Crystal record: Rb3ICl2F6 (C2/m)

Rb3ICl2F6 was modelled from KClF2 (R-3m) by replacing K by Rb, then replacing 33.3% of the Cl by I in an ordered pattern.

Method
Structure relaxed by PBEsol in our DFT code. Also run on that structure: the hybrid HSE06 (VASP). Relaxed separately: r2SCAN (our DFT code).

Computing times, on virtual CPUs of a shared AMD EPYC server
Method | k-points | One run
PBEsol (our DFT code) | 5×5×5 | 69 s on 1 CPU
r2SCAN (our DFT code) | 5×5×5 | 67 s on 1 CPU
MN12-SX (VASP) | 3×3×3 | not given
HSE06 (VASP) | 3×3×3 | not given
One run is the wall time to compute the 12-atom cell from scratch, at fixed geometry with those k-points, plus any analysis of its bands, orbitals and charges, which differs between methods.

Spin-orbit coupling is left out of the properties listed below, though the crystal holds I. The formation energy's elemental references include the I2 molecule.

Structure
The crystal is monoclinic (C2/m). Its primitive cell in fractional coordinates:
a, b, c = 6.386, 7.999, 7.953 Å; α, β, γ = 70.1°, 101.42°, 66.12°
F 0.0975 0.0446 0.6667
F 0.457 0.7241 0.3331
F 0.7906 0.3905 0.0003
F 0.5691 0.2888 0.6667
F 0.876 0.9429 0.3331
F 0.2096 0.6093 0.0003
I 0.3333 0.1667 0.6667
Cl 0.6666 0.8334 0.3331
Cl 0.0001 0.4999 0.0002
Rb 0.0036 0.9964 0.0073
Rb 0.3333 0.6667 0.6667
Rb 0.663 0.337 0.3261

Stability
At 0 K, PBEsol finds almost no stiffness against one strain. Its PBEsol energy of mixing from RbClF2 and RbIF2 in the R-3m structure is +3 meV/atom.

Properties
Property | PBEsol | HSE06 | r2SCAN
Band gap (eV) | 2.76 | 4.31 | 3.25
Formation energy (eV/atom) | −1.801 | n/a | −1.886
Volume per atom (Å³) | 26.80 | n/a | 26.83
Harmonic-mean electron mass (m_e) | 1.087 | n/a | 1.171

In PBEsol the gap is indirect; the valence edge is mainly I p and F p; the conduction edge is mainly Cl p, F p and I p. The machine-learned potential SevenNet-0 has no result, as it relaxes the crystal to another structure.